Ru3WGe4 (R3)

Ru3WGe4 was derived from RuGe (P213) by replacing 25% of the Ru by Mo in an ordered pattern, then replacing Mo by W.

PBEsol: plane-wave DFT (VASP), gave the structure
HSE06: hybrid DFT (VASP), at the PBEsol geometry
PET-OMat-S: machine-learned potential, relaxed for itself

Computing times, on virtual CPUs of a shared Intel Xeon server
Method | k-points | One run
PBEsol (VASP) | 7×7×7 | 2.6 min on 1 CPU
r2SCAN (VASP) | 7×7×7 | 1.9 min on 4 CPUs
HSE06 (VASP) | 6×6×6 | 25 min on 16 CPUs
PET-OMat-S | n/a | under 1 s on 1 CPU
One run is the wall time to compute the 8-atom cell from scratch, at fixed geometry with those k-points, plus any analysis of its bands, orbitals and charges, which differs between methods. HSE06 (VASP) takes its exact exchange from every second k-point along each axis.

HSE06 tends to make a metal's bands too wide and its moments too large, so a GGA is often nearer to measurement. The density of states is a broadened average over interpolated bands, and can be 20% or more from the value at the Fermi level itself.

Formation energy (eV/atom): PBEsol gives −0.187, PET-OMat-S gives −0.124
Volume per atom (Å³): PBEsol gives 14.38, PET-OMat-S gives 15.01
Bulk modulus (GPa): PET-OMat-S gives 176
Density of states at E_F (states/eV per atom): PBEsol gives 0.70, HSE06 gives 0.34

It has no band gap in PBEsol, and the states at the Fermi level are mainly Ru d and W d. It has none in HSE06 either.

At 0 K, PET-OMat-S finds a vibration that is very soft or unstable.

Trigonal, R3 (No. 146, hexagonal axes), with a = 6.890 Å, c = 8.396 Å
Ge 3a (0, 0, 0.667), 9b (0.2291, 0.2688, 0.111)
W 3a (0, 0, 0.368)
Ru 9b (0.4144, 0.0713, 0.211)